Crystal record: HfTi4N5 (Immm)

The starting structure is that of TiN (Fm-3m), with 1/5 of the Ti replaced by Hf in one ordered arrangement.

Method
The geometry is from PBE (Quantum ESPRESSO, 45 Ry cutoff) under symmetry constraints. Values from the machine-learned potential PET-MAD-S 1.6 follow a separate relaxation.

Computing times, on virtual CPUs of a shared server
Method | k-points | One run
PBE (Quantum ESPRESSO) | 10×10×10 | 3.3 min on 8 CPUs
PET-MAD-S 1.6 | n/a | under 1 s on 1 CPU
One run is the wall time to compute the 10-atom cell from scratch, at fixed geometry with those k-points, plus any analysis of its bands, orbitals and charges, which differs between methods.

The density of states is a broadened average over interpolated bands, and can be 20% or more from the value at the Fermi level itself.

Structure
{"space_group": "Immm (No. 71)", "abc_angstrom": [3.054, 4.322, 15.272], "angles": [90, 90, 90], "sites": [["N", "2d", 0, 0.5, 0], ["N", "4j", 0.5, 0, 0.1042], ["N", "4j", 0, 0.5, 0.2005], ["Ti", "4i", 0, 0, 0.3953], ["Ti", "4i", 0, 0, 0.2025], ["Hf", "2a", 0, 0, 0]]}

Stability
At 0 K, PET-MAD-S 1.6 finds no imaginary vibration in a supercell of 80 atoms.

Properties
Property | PBE | PET-MAD-S 1.6
Formation energy (eV/atom) | −1.720 | −1.966
Volume per atom (Å³) | 10.08 | 10.02
Bulk modulus (GPa) | n/a | 242
Density of states at E_F (states/eV per atom) | 0.42 | n/a

It has no band gap in PBE, and the states at the Fermi level are mainly Ti d.

Experiment
A sample of this composition has been made, with a cell that fits Fm-3m (Prokhorov et al., 2019).